Computed properties of TlInSeTe (Ima2)

The starting structure is that of TlInTe2 (I4/mcm), with half of the Te replaced by Se in one ordered arrangement.

How was it computed?
The geometry is from PBEsol (GPAW, 550 eV cutoff) under symmetry constraints. Single-point runs followed with G0W0@PBE (VASP) and rSCAN (VASP). Values from the machine-learned potential PET-OMAD-S follow a separate relaxation.

Computing times, on virtual CPUs of a shared server
Method | k-points | One run
PBEsol (GPAW) | 5×5×5 | 2.2 min on 2 CPUs
rSCAN (VASP) | 5×5×5 | not given
HSE06@PBE (GPAW) | 3×3×3 | 2.6 min on 2 CPUs
G0W0@PBE (VASP) | 2×2×2 | not given
PET-OMAD-S | n/a | under 1 s on 1 CPU
One run is the wall time to compute the 8-atom cell from scratch, at fixed geometry with those k-points, plus any analysis of its bands, orbitals and charges, which differs between methods.

The G0W0@PBE gap is rough, as its k-mesh is coarse. Spin-orbit coupling is left out of the properties listed below, though the crystal holds Te and Tl.

Where are the atoms?
The crystal is orthorhombic, Ima2 (No. 46), with a = 6.936 Å, b = 8.213 Å, c = 8.204 Å. Its sites are Se 4b (1/4, 0.327, 0.074); In 4a (0, 0, 0.741); Te 4b (1/4, 0.686, 0.436); Tl 4a (0, 0, 0.250). In has 2 Se at 2.63 and 2 Te at 2.81 Å.

What does the calculation predict?
Property | Method and value
Band gap (eV) | PBEsol gives 0.27, G0W0@PBE gives 0.93, rSCAN gives 0.71
Formation energy (eV/atom) | PBEsol gives −0.392, PET-OMAD-S gives −0.399
Volume per atom (Å³) | PBEsol gives 29.21, PET-OMAD-S gives 29.50
Highest TO phonon at Γ (cm⁻¹) | PBEsol gives 213, PET-OMAD-S gives 211

The PBEsol gap is so narrow that the bands may be crossed or inverted. Local-orbital PBE in the program CP2K disagrees on the volume per atom, giving 32.63 Å³.

What is known of its stability?
At 0 K, PBEsol finds a vibration that is very soft or unstable.